Monoclinic Ag2PbCl4 from first principles

This crystal was modelled from Ag2PbBr4 (C2/m) by replacing Br by Cl.

How was it computed?
Structure relaxed by r2SCAN in our DFT code. Also run on that structure: the hybrid HSE06 (our DFT code). Relaxed separately: PBEsol (our DFT code).

Computing times, on virtual CPUs of a shared AMD EPYC server
Method | k-points | One run
r2SCAN (our DFT code) | 6×6×4 | 55 s on 1 CPU
PBEsol (our DFT code) | 6×6×4 | 38 s on 1 CPU
LAK (VASP) | 6×6×4 | not given
MS0 (VASP) | 6×6×4 | not given
HSE06 (our DFT code) | 4×4×2 | 65 s on 1 CPU
DD-RSH-CAM (our DFT code) | 4×4×2 | 93 s on 1 CPU
One run is the wall time to compute the 7-atom cell from scratch, at fixed geometry with those k-points, plus any analysis of its bands, orbitals and charges, which differs between methods. One run of DD-RSH-CAM (our DFT code) leaves out the run for its permittivity.

Spin-orbit coupling is left out of the properties listed below, though the crystal holds Pb.

Where are the atoms?
The crystal is monoclinic (C2/m). Its primitive cell in POSCAR format:
Ag2PbCl4
1.0
-1.5184 5.7433 -2.1996
-1.5184 5.7433 2.1996
7.5902 0.2129 0
Cl Ag Pb
4 2 1
Direct
0.1263 0.1263 0.378
0.8737 0.8737 0.622
0.3729 0.3729 0.1127
0.6271 0.6271 0.8873
0.3735 0.3735 0.4454
0.6265 0.6265 0.5546
0 0 0

Pb has 6 Cl at 2.91 to 2.92 Å.

What does the calculation predict?
Property | r2SCAN | HSE06 | PBEsol
Band gap (eV) | 3.09 | 3.93 | 2.54
Formation energy (eV/atom) | −0.935 | n/a | −0.747
Volume per atom (Å³) | 27.60 | n/a | 26.62
Bulk modulus (GPa) | n/a | n/a | 24
Harmonic-mean electron mass (m_e) | 0.747 | n/a | 0.647
Harmonic-mean hole mass (m_e) | 1.48 | n/a | 1.45

In r2SCAN the gap is indirect; the valence edge is mainly Cl p and Ag d. The tight-binding model GFN1-xTB disagrees on the harmonic-mean electron mass, giving 2.071 m_e. The hybrid DD-RSH-CAM in our DFT code disagrees on the band gap, giving 5.16 eV.

What is known of its stability?
At 0 K, r2SCAN finds a vibration that is very soft or unstable, though local-orbital WC in the program SIESTA finds no imaginary vibration at the zone centre.